Crystal record: NiPd (P4mm)

NiPd was derived from Ni (Fm-3m) by making a 3 + 3 superlattice of Ni and Pd (001) planes, then rearranging the Pd and Ni atoms into a pattern of space group P4mm.

PBEsol: plane-wave DFT (VASP), gave the structure
MACE-MPA-0: machine-learned potential, relaxed for itself
SCAN: meta-GGA DFT (VASP), at the PBEsol geometry

Computing times, on virtual CPUs of a shared server
Method | k-points | One run
PBEsol (VASP) | 14×14×4 | 4.2 min on 2 CPUs
SCAN (VASP) | 14×14×4 | 16 min on 6 CPUs
MACE-MPA-0 | n/a | under 1 s on 1 CPU
One run is the wall time to compute the 6-atom cell from scratch, at fixed geometry with those k-points, plus any analysis of its bands, orbitals and charges, which differs between methods.

The density of states is a broadened average over interpolated bands, and can be 20% or more from the value at the Fermi level itself. Bulk NiPd (P4mm order) was computed with parallel spins. At its relaxed geometry under PBEsol, the lower of two antiparallel starts ends within 15 meV per magnetic atom, so the true order is left open. The k-mesh alone can make changes of about 3% in the density of states, so its trend here is hardly resolved.

The crystal is tetragonal (P4mm). Its primitive cell in POSCAR format:
NiPd
1.0
0 -2.6618 0
-2.6618 0 0
0 0 -10.648
Pd Ni
3 3
Direct
0 0 0.0167
0 0 0.349
0.5 0.5 0.541
0 0 0.7077
0.5 0.5 0.1837
0.5 0.5 0.8483

Formation energy (eV/atom): PBEsol gives 0.030, MACE-MPA-0 gives 0.015
Spin moment per atom (μB): PBEsol gives 0.49, SCAN gives 0.56
Volume per atom (Å³): PBEsol gives 12.57, MACE-MPA-0 gives 13.26
Bulk modulus (GPa): MACE-MPA-0 gives 177
Density of states within 0.4 eV of E_F (states/eV per atom): PBEsol gives 1.47, SCAN gives 0.95

It has no band gap in PBEsol, and the states at the Fermi level are mainly Ni d and Pd d. PBEsol in the program GPAW has no result, as it didn't converge within the allowed steps.

A sample of this composition has been made, with a cell that fits Fm-3m (quoted by Loria et al., 2018).

At 0 K, MACE-MPA-0 finds no imaginary vibration at the zone centre. In PBEsol it is unstable against its elements.